Relaxed structures: Mo2VReS8

Biaxial strain was applied to Mo2VReS8 in the (0001) plane. Positive strain is tensile. The atoms and the rest of the lattice relaxed, so that the only stress is the imposed one.

Mo2VReS8 (P-6m2), -2% biaxial strain in the (0001) plane, spin-polarized, relaxed in PBE+D3(BJ):
{"group": "P-6m2", "cell": {"a": 3.088, "c": 23.933}, "sites": [["Mo", "2h", "1/3", "2/3", 0.2516], ["Re", "1e", "2/3", "1/3", 0], ["S", "2h", "1/3", "2/3", 0.0669], ["S", "2h", "1/3", "2/3", 0.4377], ["S", "2i", "2/3", "1/3", 0.1853], ["S", "2i", "2/3", "1/3", 0.318], ["V", "1f", "2/3", "1/3", 0.5]]}

Mo2VReS8 (P-6m2), -1% biaxial strain in the (0001) plane, spin-polarized, relaxed in PBE+D3(BJ):
{"group": "P-6m2", "cell": {"a": 3.12, "c": 23.808}, "sites": [["Mo", "2h", "1/3", "2/3", 0.2509], ["Re", "1e", "2/3", "1/3", 0], ["S", "2h", "1/3", "2/3", 0.0663], ["S", "2h", "1/3", "2/3", 0.4376], ["S", "2i", "2/3", "1/3", 0.1848], ["S", "2i", "2/3", "1/3", 0.3173], ["V", "1f", "2/3", "1/3", 0.5]]}

Mo2VReS8 (P-6m2), +1% biaxial strain in the (0001) plane, spin-polarized, relaxed in PBE+D3(BJ):
{"group": "P-6m2", "cell": {"a": 3.183, "c": 23.602}, "sites": [["Mo", "2h", "1/3", "2/3", 0.2504], ["Re", "1e", "2/3", "1/3", 0], ["S", "2h", "1/3", "2/3", 0.0645], ["S", "2h", "1/3", "2/3", 0.4378], ["S", "2i", "2/3", "1/3", 0.1847], ["S", "2i", "2/3", "1/3", 0.3165], ["V", "1f", "2/3", "1/3", 0.5]]}

Mo2VReS8 (P-6m2), +2% biaxial strain in the (0001) plane, spin-polarized, relaxed in PBE+D3(BJ):
{"group": "P-6m2", "cell": {"a": 3.214, "c": 23.522}, "sites": [["Mo", "2h", "1/3", "2/3", 0.2503], ["Re", "1e", "2/3", "1/3", 0], ["S", "2h", "1/3", "2/3", 0.0638], ["S", "2h", "1/3", "2/3", 0.4379], ["S", "2i", "2/3", "1/3", 0.1849], ["S", "2i", "2/3", "1/3", 0.3162], ["V", "1f", "2/3", "1/3", 0.5]]}

Mo2VReS8 (P-6m2), +2% biaxial strain in the (0001) plane, other dimensions held, spin-polarized, relaxed in PBE+D3(BJ):
{"group": "P-6m2", "cell": {"a": 3.214, "c": 23.695}, "sites": [["Mo", "2h", "1/3", "2/3", 0.2503], ["Re", "1e", "2/3", "1/3", 0], ["S", "2h", "1/3", "2/3", 0.0634], ["S", "2h", "1/3", "2/3", 0.4383], ["S", "2i", "2/3", "1/3", 0.1852], ["S", "2i", "2/3", "1/3", 0.3157], ["V", "1f", "2/3", "1/3", 0.5]]}
